Monoclinic In5P3AsSb from first principles

The starting structure is that of InP (F-43m), with 1/5 of the P replaced by Sb and 1/5 of the P replaced by As in one ordered arrangement.

We optimised the atoms and lattice with plane-wave r2SCAN in our DFT code, keeping the symmetry. We then ran G0W0@HSE06 (VASP) on the result.

Computing times, on virtual CPUs of a shared AMD EPYC server
Method | k-points | One run
r2SCAN (our DFT code) | 7×7×7 | 3.2 min on 2 CPUs
revTPSS (VASP) | 7×7×7 | not given
SCAN+rVV10 (VASP) | 7×7×7 | not given
HSE06 (VASP) | 4×4×4 | not given
PBE0-1/3 (VASP) | 4×4×4 | not given
G0W0@HSE06 (VASP) | 2×2×2 | not given
evGW@r2SCAN (VASP) | 2×2×2 | not given
One run is the wall time to compute the 10-atom cell from scratch, at fixed geometry with those k-points, plus any analysis of its bands, orbitals and charges, which differs between methods.

The G0W0@HSE06 gap is rough, as its basis and k-mesh aren't fully converged. Spin-orbit coupling is left out of the properties listed below, though the crystal holds Sb. The formation energy's elemental references include orthorhombic P.

Band gap (eV): r2SCAN gives 0.30, G0W0@HSE06 gives 0.78
Formation energy (eV/atom): r2SCAN gives −0.330
Volume per atom (Å³): r2SCAN gives 27.99

In r2SCAN the valence edge is mainly Sb p and P p; the conduction edge is mainly In s and P s. evGW@r2SCAN tends to overestimate gaps. The self-consistent evGW@r2SCAN in the program VASP gives a band gap of 0.67 eV. PBE0-1/3 typically makes a semiconductor's gap 1.1 eV too wide. The hybrid PBE0-1/3 in the program VASP disagrees on the band gap, giving 1.61 eV. PBEsol in our DFT code disagrees on the formation energy, giving −0.159 eV/atom.

At 0 K, r2SCAN finds no imaginary vibration at the zone centre.

data_In5P3AsSb
_symmetry_space_group_name_H-M 'Cm'
_symmetry_Int_Tables_number 8
_cell_length_a 14.229
_cell_length_b 4.295
_cell_length_c 10.526
_cell_angle_alpha 90
_cell_angle_beta 119.53
_cell_angle_gamma 90
loop_
_atom_site_label
_atom_site_fract_x
_atom_site_fract_y
_atom_site_fract_z
P1 0.9938 0 0.7412
P2 0.1959 0 0.5409
P3 0.4048 0 0.3638
As1 0.6051 0 0.1546
In1 0.0115 0 0.9957
In2 0.1854 0 0.7769
In3 0.3957 0 0.6022
In4 0.598 0 0.4017
In5 0.8095 0 0.2227
Sb1 0.8005 0 0.9504